Relaxed structures: Al

Superlattices of Al and Ag were built with (0001) interfaces. Each has n planes of Al and then n of Ag, and n was varied. Each stands free: its atoms and lattice relaxed, so the two kinds of layer share one in-plane lattice. The two pure crystals are given unstrained, in the same structure.

Al (P63/mmc), relaxed in r2SCAN (our DFT code):
{"group": "P6_3/mmc", "cell": {"a": 2.822, "c": 4.642}, "sites": [["Al", "2c", "1/3", "2/3", 0.25]]}

Al (P63/mmc), relaxed in LDA (VASP):
{"group": "P6_3/mmc", "cell": {"a": 2.826, "c": 4.638}, "sites": [["Al", "2c", "1/3", "2/3", 0.25]]}

Al (P63/mmc), relaxed in HISS (our DFT code):
{"group": "P6_3/mmc", "cell": {"a": 2.846, "c": 4.619}, "sites": [["Al", "2c", "1/3", "2/3", 0.25]]}

Al (P63/mmc), relaxed in HSE06 (our DFT code):
{"group": "P6_3/mmc", "cell": {"a": 2.856, "c": 4.645}, "sites": [["Al", "2c", "1/3", "2/3", 0.25]]}

AlAg (P-6m2), 1 + 1 superlattice, relaxed in r2SCAN (our DFT code):
{"group": "P-6m2", "cell": {"a": 2.929, "c": 4.419}, "sites": [["Ag", "1e", "2/3", "1/3", 0], ["Al", "1d", "1/3", "2/3", 0.5]]}

AlAg (P-6m2), 1 + 1 superlattice, relaxed in PBEsol (our DFT code):
{"group": "P-6m2", "cell": {"a": 2.926, "c": 4.37}, "sites": [["Ag", "1e", "2/3", "1/3", 0], ["Al", "1d", "1/3", "2/3", 0.5]]}

AlAg (P-6m2), 1 + 1 superlattice, relaxed in LDA (VASP):
{"group": "P-6m2", "cell": {"a": 2.902, "c": 4.322}, "sites": [["Ag", "1e", "2/3", "1/3", 0], ["Al", "1d", "1/3", "2/3", 0.5]]}

AlAg (P-6m2), 1 + 1 superlattice, relaxed in HISS (our DFT code):
{"group": "P-6m2", "cell": {"a": 2.95, "c": 4.408}, "sites": [["Ag", "1e", "2/3", "1/3", 0], ["Al", "1d", "1/3", "2/3", 0.5]]}

AlAg (P-6m2), 1 + 1 superlattice, relaxed in HSE06 (our DFT code):
{"group": "P-6m2", "cell": {"a": 2.961, "c": 4.398}, "sites": [["Ag", "1e", "2/3", "1/3", 0], ["Al", "1d", "1/3", "2/3", 0.5]]}

AlAg (P-3m1), 2 + 2 superlattice, relaxed in r2SCAN (our DFT code):
{"group": "P-3m1", "cell": {"a": 2.929, "c": 8.908}, "sites": [["Ag", "2d", "1/3", "2/3", 0.1349], ["Al", "2d", "1/3", "2/3", 0.6216]]}

AlAg (P-3m1), 2 + 2 superlattice, relaxed in PBEsol (our DFT code):
{"group": "P-3m1", "cell": {"a": 2.927, "c": 8.808}, "sites": [["Ag", "2d", "1/3", "2/3", 0.1341], ["Al", "2d", "1/3", "2/3", 0.6235]]}

AlAg (P-3m1), 2 + 2 superlattice, relaxed in HSE06 (our DFT code):
{"group": "P-3m1", "cell": {"a": 2.976, "c": 8.853}, "sites": [["Ag", "2d", "1/3", "2/3", 0.1357], ["Al", "2d", "1/3", "2/3", 0.6213]]}

AlAg (P-3m1), 2 + 2 superlattice, relaxed in LDA (CP2K):
{"group": "P-3m1", "cell": {"a": 2.903, "c": 8.719}, "sites": [["Ag", "2d", "1/3", "2/3", 0.1347], ["Al", "2d", "1/3", "2/3", 0.623]]}

AlAg (P-6m2), 3 + 3 superlattice, relaxed in r2SCAN (our DFT code):
{"group": "P-6m2", "cell": {"a": 2.895, "c": 13.728}, "sites": [["Ag", "1c", "1/3", "2/3", 0], ["Ag", "2i", "2/3", "1/3", 0.1744], ["Al", "1f", "2/3", "1/3", 0.5], ["Al", "2h", "1/3", "2/3", 0.3358]]}

AlAg (P-6m2), 3 + 3 superlattice, relaxed in PBEsol (our DFT code):
{"group": "P-6m2", "cell": {"a": 2.886, "c": 13.633}, "sites": [["Ag", "1c", "1/3", "2/3", 0], ["Ag", "2i", "2/3", "1/3", 0.1725], ["Al", "1f", "2/3", "1/3", 0.5], ["Al", "2h", "1/3", "2/3", 0.3327]]}

AlAg (P-6m2), 3 + 3 superlattice, relaxed in HSE06 (our DFT code):
{"group": "P-6m2", "cell": {"a": 2.943, "c": 13.601}, "sites": [["Ag", "1c", "1/3", "2/3", 0], ["Ag", "2i", "2/3", "1/3", 0.1764], ["Al", "1f", "2/3", "1/3", 0.5], ["Al", "2h", "1/3", "2/3", 0.3379]]}

AlAg (P-6m2), 3 + 3 superlattice, relaxed in LDA (CP2K):
{"group": "P-6m2", "cell": {"a": 2.865, "c": 13.474}, "sites": [["Ag", "1c", "1/3", "2/3", 0], ["Ag", "2i", "2/3", "1/3", 0.1734], ["Al", "1f", "2/3", "1/3", 0.5], ["Al", "2h", "1/3", "2/3", 0.3336]]}

AlAg (P-3m1), 4 + 4 superlattice, relaxed in r2SCAN (our DFT code):
{"group": "P-3m1", "cell": {"a": 2.867, "c": 18.679}, "sites": [["Ag", "2d", "1/3", "2/3", 0.1939], ["Ag", "2d", "1/3", "2/3", 0.9356], ["Al", "2d", "1/3", "2/3", 0.4376], ["Al", "2d", "1/3", "2/3", 0.686]]}

AlAg (P-3m1), 4 + 4 superlattice, relaxed in PBEsol (our DFT code):
{"group": "P-3m1", "cell": {"a": 2.858, "c": 18.566}, "sites": [["Ag", "2d", "1/3", "2/3", 0.1917], ["Ag", "2d", "1/3", "2/3", 0.9365], ["Al", "2d", "1/3", "2/3", 0.4364], ["Al", "2d", "1/3", "2/3", 0.6891]]}

AlAg (P-3m1), 4 + 4 superlattice, relaxed in HSE06 (our DFT code):
{"group": "P-3m1", "cell": {"a": 2.894, "c": 18.709}, "sites": [["Ag", "2d", "1/3", "2/3", 0.1949], ["Ag", "2d", "1/3", "2/3", 0.9355], ["Al", "2d", "1/3", "2/3", 0.438], ["Al", "2d", "1/3", "2/3", 0.6846]]}

AlAg (P-3m1), 4 + 4 superlattice, relaxed in LDA (CP2K):
{"group": "P-3m1", "cell": {"a": 2.837, "c": 18.372}, "sites": [["Ag", "2d", "1/3", "2/3", 0.1924], ["Ag", "2d", "1/3", "2/3", 0.9362], ["Al", "2d", "1/3", "2/3", 0.4364], ["Al", "2d", "1/3", "2/3", 0.6885]]}

Ag (P63/mmc), relaxed in r2SCAN (our DFT code):
{"group": "P6_3/mmc", "cell": {"a": 2.903, "c": 4.753}, "sites": [["Ag", "2c", "1/3", "2/3", 0.25]]}

Ag (P63/mmc), relaxed in HSE06 (our DFT code):
{"group": "P6_3/mmc", "cell": {"a": 2.911, "c": 4.836}, "sites": [["Ag", "2c", "1/3", "2/3", 0.25]]}

Ag (P63/mmc), relaxed in LDA (CP2K):
{"group": "P6_3/mmc", "cell": {"a": 2.846, "c": 4.665}, "sites": [["Ag", "2c", "1/3", "2/3", 0.25]]}
